Orthorhombic Sr2Ag4Te3S from first principles

Sr2Ag4Te3S was modelled from SrAg2Te2 (I4/mmm) by replacing 25% of the Te by S in an ordered pattern.

The geometry is from HSE06 (VASP, 450 eV cutoff) under symmetry constraints. Values from r2SCAN (VASP) and the machine-learned potential PET-MAD-S 1.6+D3(BJ) follow a separate relaxation.

Computing times, on virtual CPUs of a shared Intel Xeon server
Method | k-points | One run
HSE06 (VASP) | 3×3×3 | 6.1 min on 16 CPUs
r2SCAN (VASP) | 4×4×4 | 4.6 min on 1 CPU
DD-r2SCANH (VASP) | 3×2×3 | 4.3 min on 8 CPUs
PET-MAD-S 1.6+D3(BJ) | n/a | under 1 s on 1 CPU
One run is the wall time to compute the 10-atom cell from scratch, at fixed geometry with those k-points, plus any analysis of its bands, orbitals and charges, which differs between methods. One run of DD-r2SCANH (VASP) leaves out the run for its permittivity. Semilocal runs correct the energies, forces and stresses of HSE06 (VASP) for a coarse k-mesh, and a single run's time leaves them out.

A machine-learned potential finds that this structure, once disturbed, distorts and gains at least 44 meV per atom. Spin-orbit coupling is left out of the properties listed below, though the crystal holds Te. The formation energy's elemental references include the S8 molecule. The HSE06 k-mesh is coarse, which can put its gap about 0.05 eV off.

Orthorhombic, Amm2 (No. 38), with a = 6.132 Å, b = 5.875 Å, c = 14.726 Å
Sr 2a (0, 0, 0.9950), 2b (1/2, 0, 0.5181)
Ag 8f (0.261, 0.247, 0.2453)
S 2b (1/2, 0, 0.1258)
Te 2a (0, 0, 0.6182), 2a (0, 0, 0.3745), 2b (1/2, 0, 0.8872)

Property | HSE06 | r2SCAN | PET-MAD-S 1.6+D3(BJ)
Band gap (eV) | 1.33 | 0.98 | n/a
Formation energy (eV/atom) | −0.818 | −0.818 | −0.845
Volume per atom (Å³) | 26.52 | 26.66 | 25.79
Harmonic-mean electron mass (m_e) | n/a | 0.154 | n/a

In HSE06 the gap is indirect. All-electron LDA in the program FLEUR disagrees on the band gap, giving 0.35 eV. Local-orbital LDA in the program SIESTA disagrees on the band gap, giving 0.42 eV.

At 0 K, PBEsol in the program VASP finds it unstable against strain.